Relaxed structures: Ag2ZnF5

Films of Ag2ZnF5 were cut with (001), (010) or (110) faces. Each has the bulk's composition, and bare surfaces. Indices refer to the conventional cell of the ordered crystal (Cmcm). The in-plane lattice was held at the bulk's, and all atoms relaxed.

Ag2ZnF5 (Cmcm), relaxed in r2SCAN+SOC (our DFT code):
{"group": "Cmcm", "cell": {"a": 4.31, "b": 10.794, "c": 10.614}, "sites": [["Ag", "8f", 0, 0.1476, 0.5822], ["F", "4c", 0, 0.2772, 0.75], ["F", "8f", 0, 0.071, 0.1141], ["F", "8f", 0, 0.3251, 0.1105], ["Zn", "4c", 0, 0.1889, 0.25]]}

Ag2ZnF5 (Cmcm), relaxed in LDA (SIESTA):
{"group": "Cmcm", "cell": {"a": 4.27, "b": 10.596, "c": 10.397}, "sites": [["Ag", "8f", 0, 0.1504, 0.5802], ["F", "4c", 0, 0.2778, 0.75], ["F", "8f", 0, 0.0664, 0.1132], ["F", "8f", 0, 0.3219, 0.1083], ["Zn", "4c", 0, 0.1865, 0.25]]}

The (001) surface of Ag2ZnF5 (Cmcm), 10.6 Å film, relaxed in r2SCAN+SOC (our DFT code):
16
Lattice="5.8105 0.005 0 -1.6017 4.001 0 0 0 21.9198" pbc="T T F"
F 3.302 3.643 6.591
Ag 0.953 0.382 7.185
F 0.47 2.509 7.205
F 2.746 1.099 8.06
Zn 2.237 3.217 8.136
F 3.757 3.825 9.268
F 1.307 2.844 9.863
Ag 1.343 0.538 10.415
Ag 2.866 3.468 11.505
F 2.902 1.162 12.056
F 0.452 0.181 12.652
Zn 1.972 0.789 13.784
F 1.463 2.907 13.86
F 3.739 1.497 14.715
Ag 3.255 3.624 14.735
F 0.907 0.363 15.329

The (001) surface of Ag2ZnF5 (Cmcm), 10.6 Å film, relaxed in LDA (SIESTA):
16
Lattice="5.7115 -0.0136 0 -1.5871 3.9646 0 0 0 21.9198" pbc="T T F"
F 3.193 3.578 6.673
Ag 0.895 0.358 7.303
F 0.421 2.468 7.334
F 2.675 1.071 8.177
Zn 2.155 3.163 8.221
F 3.648 3.76 9.352
F 1.224 2.79 9.954
Ag 1.339 0.536 10.385
Ag 2.786 3.415 11.535
F 2.9 1.161 11.965
F 0.477 0.191 12.568
Zn 1.97 0.789 13.699
F 1.449 2.88 13.742
F 3.704 1.483 14.585
Ag 3.23 3.593 14.617
F 0.931 0.373 15.247

The (010) surface of Ag2ZnF5 (Cmcm), 10.8 Å film, relaxed in r2SCAN (our DFT code):
32
Lattice="10.6103 0 0 0 4.3121 0 0 0 22.2202" pbc="T T F"
F 1.144 0 6.516
F 4.161 0 6.516
Ag 6.016 0 7.486
Ag 9.899 0 7.486
F 6.463 2.156 7.594
F 9.453 2.156 7.594
Zn 2.653 0 7.671
F 2.653 2.156 8.035
F 7.958 0 8.495
Zn 7.958 2.156 9.01
F 1.233 0 9.28
F 4.072 0 9.28
Ag 0.986 2.156 9.595
Ag 4.319 2.156 9.595
F 6.519 2.156 10.285
F 9.397 2.156 10.285
F 1.213 2.156 11.935
F 4.092 2.156 11.935
Ag 6.291 2.156 12.626
Ag 9.625 2.156 12.626
F 6.538 0 12.94
F 9.377 0 12.94
Zn 2.653 2.156 13.21
F 2.653 0 13.725
F 7.958 2.156 14.185
Zn 7.958 0 14.549
F 1.158 2.156 14.627
F 4.148 2.156 14.627
Ag 0.711 0 14.735
Ag 4.594 0 14.735
F 6.449 0 15.705
F 9.466 0 15.705

The (010) surface of Ag2ZnF5 (Cmcm), 10.8 Å film, relaxed in PBEsol (our DFT code):
32
Lattice="10.6038 0 0 0 4.3163 0 0 0 22.2202" pbc="T T F"
F 1.157 0 6.536
F 4.145 0 6.536
Ag 6.001 0 7.482
Ag 9.905 0 7.482
F 6.454 2.158 7.581
F 9.451 2.158 7.581
Zn 2.651 0 7.72
F 2.651 2.158 8.109
F 7.953 0 8.43
Zn 7.953 2.158 8.991
F 1.215 0 9.304
F 4.087 0 9.304
Ag 0.942 2.158 9.584
Ag 4.36 2.158 9.584
F 6.519 2.158 10.282
F 9.386 2.158 10.282
F 1.217 2.158 11.938
F 4.085 2.158 11.938
Ag 6.244 2.158 12.636
Ag 9.662 2.158 12.636
F 6.517 0 12.917
F 9.389 0 12.917
Zn 2.651 2.158 13.229
F 2.651 0 13.79
F 7.953 2.158 14.111
Zn 7.953 0 14.501
F 1.152 2.158 14.639
F 4.149 2.158 14.639
Ag 0.699 0 14.738
Ag 4.603 0 14.738
F 6.459 0 15.684
F 9.447 0 15.684

The (010) surface of Ag2ZnF5 (Cmcm), 10.8 Å film, relaxed in r2SCAN+SOC (our DFT code):
32
Lattice="10.6149 0 0 0 4.3097 0 0 0 22.2202" pbc="T T F"
F 1.144 0 6.51
F 4.164 0 6.51
Ag 6.02 0 7.48
Ag 9.902 0 7.48
F 6.468 2.155 7.593
F 9.454 2.155 7.593
Zn 2.654 0 7.663
F 2.654 2.155 8.032
F 7.961 0 8.501
Zn 7.961 2.155 9.011
F 1.236 0 9.273
F 4.072 0 9.273
Ag 0.984 2.155 9.594
Ag 4.323 2.155 9.594
F 6.521 2.155 10.287
F 9.401 2.155 10.287
F 1.214 2.155 11.933
F 4.094 2.155 11.933
Ag 6.292 2.155 12.626
Ag 9.63 2.155 12.626
F 6.543 0 12.948
F 9.379 0 12.948
Zn 2.654 2.155 13.209
F 2.654 0 13.72
F 7.961 2.155 14.188
Zn 7.961 0 14.557
F 1.161 2.155 14.627
F 4.147 2.155 14.627
Ag 0.713 0 14.74
Ag 4.595 0 14.74
F 6.451 0 15.71
F 9.471 0 15.71

The (010) surface of Ag2ZnF5 (Cmcm), 10.8 Å film, relaxed in LDA (SIESTA):
32
Lattice="10.3971 0 0 0 4.2705 0 0 0 22.2202" pbc="T T F"
F 1.099 0 6.539
F 4.099 0 6.539
Ag 5.882 0 7.584
Ag 9.714 0 7.584
Zn 2.599 0 7.688
F 6.32 2.135 7.693
F 9.275 2.135 7.693
F 2.599 2.135 8.06
F 7.798 0 8.578
Zn 7.798 2.135 9.089
F 1.214 0 9.283
F 3.985 0 9.283
Ag 0.958 2.135 9.589
Ag 4.24 2.135 9.589
F 6.364 2.135 10.348
F 9.232 2.135 10.348
F 1.165 2.135 11.872
F 4.033 2.135 11.872
Ag 6.157 2.135 12.631
Ag 9.439 2.135 12.631
F 6.413 0 12.937
F 9.183 0 12.937
Zn 2.599 2.135 13.131
F 2.599 0 13.642
F 7.798 2.135 14.16
Zn 7.798 0 14.533
F 1.122 2.135 14.527
F 4.077 2.135 14.527
Ag 0.683 0 14.636
Ag 4.515 0 14.636
F 6.298 0 15.681
F 9.298 0 15.681

The (110) surface of Ag2ZnF5 (Cmcm), 8.0 Å film, relaxed in r2SCAN (our DFT code):
32
Lattice="10.6103 0 0 0 5.8049 0 0 0 19.626" pbc="T T F"
F 6.449 1.39 6.633
F 9.466 1.39 6.633
F 2.653 2.09 7.033
Zn 7.958 2.44 7.337
Ag 0.683 2.894 7.259
Ag 4.622 2.894 7.259
F 6.572 3.784 7.588
F 9.344 3.784 7.588
F 1.266 5.054 7.709
F 4.04 5.054 7.709
Ag 6.14 0.101 8.384
Ag 9.775 0.101 8.384
Zn 2.653 0.403 8.448
F 7.958 1.417 9.136
F 1.119 1.538 9.174
F 4.187 1.538 9.174
F 6.424 5.261 10.452
F 9.492 5.261 10.452
F 2.653 5.382 10.49
Zn 7.958 0.591 11.177
Ag 0.835 0.893 11.242
Ag 4.47 0.893 11.242
F 6.571 1.746 11.917
F 9.345 1.746 11.917
F 1.266 3.015 12.038
F 4.039 3.015 12.038
Zn 2.653 4.359 12.289
Ag 5.988 3.906 12.367
Ag 9.928 3.906 12.367
F 7.958 4.709 12.593
F 1.144 5.409 12.993
F 4.161 5.409 12.993

The (110) surface of Ag2ZnF5 (Cmcm), 8.0 Å film, relaxed in PBEsol (our DFT code):
32
Lattice="10.6038 0 0 0 5.8068 0 0 0 19.626" pbc="T T F"
F 6.441 1.366 6.562
F 9.465 1.366 6.562
F 2.651 2.068 7.114
Zn 7.953 2.446 7.22
Ag 0.684 2.878 7.326
Ag 4.618 2.878 7.326
F 6.564 3.775 7.526
F 9.342 3.775 7.526
F 1.249 5.082 7.826
F 4.053 5.082 7.826
Ag 6.102 0.139 8.327
Ag 9.803 0.139 8.327
Zn 2.651 0.452 8.53
F 7.953 1.3 8.993
F 1.109 1.578 9.277
F 4.193 1.578 9.277
F 6.411 5.223 10.349
F 9.495 5.223 10.349
F 2.651 5.502 10.633
Zn 7.953 0.543 11.096
Ag 0.8 0.855 11.299
Ag 4.502 0.855 11.299
F 6.551 1.72 11.8
F 9.355 1.72 11.8
F 1.262 3.026 12.1
F 4.04 3.026 12.1
Ag 5.986 3.923 12.3
Ag 9.92 3.923 12.3
Zn 2.651 4.355 12.406
F 7.953 4.733 12.511
F 1.139 5.435 13.064
F 4.163 5.435 13.064

The (110) surface of Ag2ZnF5 (Cmcm), 8.0 Å film, relaxed in r2SCAN+SOC (our DFT code):
32
Lattice="10.6149 0 0 0 5.8105 0 0 0 19.626" pbc="T T F"
F 6.453 1.399 6.638
F 9.469 1.399 6.638
F 2.654 2.087 7.03
Zn 7.961 2.446 7.347
Ag 0.685 2.894 7.262
Ag 4.623 2.894 7.262
F 6.572 3.789 7.597
F 9.35 3.789 7.597
F 1.266 5.055 7.705
F 4.042 5.055 7.705
Ag 6.141 0.1 8.383
Ag 9.781 0.1 8.383
Zn 2.654 0.397 8.447
F 7.961 1.42 9.141
F 1.119 1.533 9.17
F 4.188 1.533 9.17
F 6.427 5.273 10.456
F 9.495 5.273 10.456
F 2.654 5.386 10.485
Zn 7.961 0.598 11.179
Ag 0.834 0.895 11.243
Ag 4.474 0.895 11.243
F 6.573 1.75 11.921
F 9.349 1.75 11.921
F 1.265 3.017 12.029
F 4.042 3.017 12.029
Zn 2.654 4.359 12.279
Ag 5.992 3.912 12.364
Ag 9.93 3.912 12.364
F 7.961 4.719 12.596
F 1.145 5.407 12.988
F 4.162 5.407 12.988

The (110) surface of Ag2ZnF5 (Cmcm), 8.0 Å film, relaxed in LDA (SIESTA):
32
Lattice="10.3971 0 0 0 5.7115 0 0 0 19.626" pbc="T T F"
F 6.288 1.418 6.639
F 9.307 1.418 6.639
F 2.599 2.023 7.067
Ag 0.666 2.84 7.308
Ag 4.533 2.84 7.308
Zn 7.798 2.431 7.364
F 6.43 3.761 7.656
F 9.166 3.761 7.656
F 1.224 4.958 7.72
F 3.974 4.958 7.72
Ag 5.991 0.129 8.386
Ag 9.605 0.129 8.386
Zn 2.599 0.391 8.474
F 7.798 1.369 9.125
F 1.072 1.504 9.182
F 4.127 1.504 9.182
F 6.27 5.186 10.444
F 9.325 5.186 10.444
F 2.599 5.32 10.501
Zn 7.798 0.588 11.152
Ag 0.792 0.849 11.24
Ag 4.406 0.849 11.24
F 6.423 1.732 11.906
F 9.173 1.732 11.906
F 1.231 2.929 11.97
F 3.967 2.929 11.97
Ag 5.864 3.849 12.318
Ag 9.731 3.849 12.318
Zn 2.599 4.259 12.262
F 7.798 4.667 12.559
F 1.09 5.272 12.987
F 4.109 5.272 12.987
